Relaxed structures: Cs2KZrOF5

In Cs2KZrOF5, every F atom was replaced by H, Cl or Br. Each began in the structure of Cs2KZrOF5, and the atoms and the lattice relaxed within its symmetry.

Cs2KZrOF5 (I4mm), relaxed in WC (Quantum ESPRESSO):
{"group": "I4mm", "cell": {"a": 6.525, "c": 9.332}, "sites": [["Cs", "4b", 0, 0.5, 0.0057], ["F", "2a", 0, 0, 0.5285], ["F", "8c", 0.2223, 0.2223, 0.741], ["K", "2a", 0, 0, 0.2463], ["O", "2a", 0, 0, 0.9654], ["Zr", "2a", 0, 0, 0.7654]]}

Cs2KZrOF5 (I4mm), relaxed in r2SCAN+rVV10 (our DFT code):
{"group": "I4mm", "cell": {"a": 6.502, "c": 9.268}, "sites": [["Cs", "4b", 0, 0.5, 0.0035], ["F", "2a", 0, 0, 0.5277], ["F", "8c", 0.2233, 0.2233, 0.7414], ["K", "2a", 0, 0, 0.2481], ["O", "2a", 0, 0, 0.9667], ["Zr", "2a", 0, 0, 0.7659]]}

Cs2KZrOH5 (I4mm), relaxed in PBEsol (our DFT code):
{"group": "I4mm", "cell": {"a": 6.496, "c": 9.461}, "sites": [["Cs", "4b", 0, 0.5, 0.0077], ["H", "2a", 0, 0, 0.5373], ["H", "8c", 0.2161, 0.2161, 0.7354], ["K", "2a", 0, 0, 0.2482], ["O", "2a", 0, 0, 0.9671], ["Zr", "2a", 0, 0, 0.7716]]}

Cs2KZrOH5 (I4mm), relaxed in r2SCAN+rVV10 (our DFT code):
{"group": "I4mm", "cell": {"a": 6.519, "c": 9.478}, "sites": [["Cs", "4b", 0, 0.5, 0.005], ["H", "2a", 0, 0, 0.5359], ["H", "8c", 0.2163, 0.2163, 0.7382], ["K", "2a", 0, 0, 0.2461], ["O", "2a", 0, 0, 0.9659], ["Zr", "2a", 0, 0, 0.7704]]}

Cs2KZrOCl5 (I4mm), unstable to distortion according to a learned potential, relaxed in PBEsol (our DFT code):
{"group": "I4mm", "cell": {"a": 7.721, "c": 10.089}, "sites": [["Cl", "2a", 0, 0, 0.5113], ["Cl", "8c", 0.2304, 0.2304, 0.7548], ["Cs", "4b", 0, 0.5, 0.499], ["K", "2a", 0, 0, 0.2134], ["O", "2a", 0, 0, 0.9589], ["Zr", "2a", 0, 0, 0.78]]}

Cs2KZrOCl5 (I4mm), unstable to distortion according to a learned potential, relaxed in r2SCAN (our DFT code):
{"group": "I4mm", "cell": {"a": 7.798, "c": 10.181}, "sites": [["Cl", "2a", 0, 0, 0.5109], ["Cl", "8c", 0.2302, 0.2302, 0.755], ["Cs", "4b", 0, 0.5, 0.0002], ["K", "2a", 0, 0, 0.2125], ["O", "2a", 0, 0, 0.9572], ["Zr", "2a", 0, 0, 0.7802]]}

Cs2KZrOCl5 (I4mm), unstable to distortion according to a learned potential, relaxed in r2SCAN+rVV10 (our DFT code):
{"group": "I4mm", "cell": {"a": 7.711, "c": 10.089}, "sites": [["Cl", "2a", 0, 0, 0.5097], ["Cl", "8c", 0.2319, 0.2319, 0.7547], ["Cs", "4b", 0, 0.5, 0.001], ["K", "2a", 0, 0, 0.212], ["O", "2a", 0, 0, 0.9586], ["Zr", "2a", 0, 0, 0.78]]}

Cs2KZrOBr5 (I4mm), unstable to distortion according to a learned potential, relaxed in PBEsol (our DFT code):
{"group": "I4mm", "cell": {"a": 8.125, "c": 10.38}, "sites": [["Br", "2a", 0, 0, 0.5064], ["Br", "8c", 0.2328, 0.2328, 0.7589], ["Cs", "4b", 0, 0.5, 0.4998], ["K", "2a", 0, 0, 0.2013], ["O", "2a", 0, 0, 0.9556], ["Zr", "2a", 0, 0, 0.7826]]}

Cs2KZrOBr5 (I4mm), unstable to distortion according to a learned potential, relaxed in r2SCAN (our DFT code):
{"group": "I4mm", "cell": {"a": 8.222, "c": 10.484}, "sites": [["Br", "2a", 0, 0, 0.506], ["Br", "8c", 0.2324, 0.2324, 0.7587], ["Cs", "4b", 0, 0.5, 0.0014], ["K", "2a", 0, 0, 0.2008], ["O", "2a", 0, 0, 0.9538], ["Zr", "2a", 0, 0, 0.7829]]}

Cs2KZrOBr5 (I4mm), unstable to distortion according to a learned potential, relaxed in WC (Quantum ESPRESSO):
{"group": "I4mm", "cell": {"a": 8.151, "c": 10.403}, "sites": [["Br", "2a", 0, 0, 0.5065], ["Br", "8c", 0.2325, 0.2325, 0.7593], ["Cs", "4b", 0, 0.5, 0.4988], ["K", "2a", 0, 0, 0.2012], ["O", "2a", 0, 0, 0.9557], ["Zr", "2a", 0, 0, 0.7828]]}

Cs2KZrOBr5 (I4mm), unstable to distortion according to a learned potential, relaxed in r2SCAN+rVV10 (our DFT code):
{"group": "I4mm", "cell": {"a": 8.117, "c": 10.383}, "sites": [["Br", "2a", 0, 0, 0.5049], ["Br", "8c", 0.2343, 0.2343, 0.7584], ["Cs", "4b", 0, 0.5, 0.0024], ["K", "2a", 0, 0, 0.2001], ["O", "2a", 0, 0, 0.9551], ["Zr", "2a", 0, 0, 0.7824]]}
